Crystal record: CsNaMg2Sb2 (P-3m1)

CsNaMg2Sb2 was derived from CsNaCd2Sb2 (P-3m1) by replacing Cd by Mg.

Our DFT code relaxed the cell in r2SCAN, with our DFT code's soft PAW datasets, plane waves to 500 eV, Gaussian smearing of 0.1 eV. A copy was also relaxed with the hybrid HSE06 (our DFT code), PBEsol (our DFT code) and the machine-learned potential SevenNet-l3i5.

Computing times, on virtual CPUs of a shared AMD EPYC server
Method | k-points | One run
r2SCAN (our DFT code) | 9×9×4 | 64 s on 1 CPU
PBEsol (our DFT code) | 9×9×4 | 36 s on 1 CPU
LAK (VASP) | 9×9×4 | not given
sX-LDA (VASP) | 5×5×2 | not given
HSE06 (our DFT code) | 9×9×4 | 47 s on 8 CPUs
SevenNet-l3i5 | n/a | under 1 s on 1 CPU
One run is the wall time to compute the 6-atom cell from scratch, at fixed geometry with those k-points, plus any analysis of its bands, orbitals and charges, which differs between methods.

Spin-orbit coupling is left out of the properties listed below, though the crystal holds Sb.

The crystal is trigonal (P-3m1). Its primitive cell in JSON:
{"lattice_angstrom": [[4.9275, 0.0, 0.0], [-2.4637, 4.2673, 0.0], [0.0, 0.0, 9.2883]], "species": ["Na", "Mg", "Mg", "Sb", "Sb", "Cs"], "fractional": [[0.0, 0.0, 0.5], [0.3333, 0.6667, 0.3683], [0.6667, 0.3333, 0.6317], [0.3333, 0.6667, 0.6969], [0.6667, 0.3333, 0.3031], [0.0, 0.0, 0.0]]}

Cs has 6 Sb at 4.00 Å.

At 0 K, r2SCAN finds no imaginary vibration at the zone centre, though SevenNet-l3i5 finds a vibration that is very soft or unstable.

Property | r2SCAN | HSE06 | PBEsol | SevenNet-l3i5
Band gap (eV) | 1.32 | 1.49 | 0.88 | n/a
Formation energy (eV/atom) | −0.652 | −0.604 | −0.509 | −0.488
Volume per atom (Å³) | 32.55 | 32.52 | 31.63 | 32.64
Bulk modulus (GPa) | n/a | 24 | 24 | 17
Harmonic-mean electron mass (m_e) | 0.319 | 0.301 | 0.301 | n/a
Harmonic-mean hole mass (m_e) | 0.74 | 0.70 | 0.63 | n/a

In r2SCAN the gap is indirect; the valence edge is mainly Sb p; the conduction edge is mainly Na s and Mg s.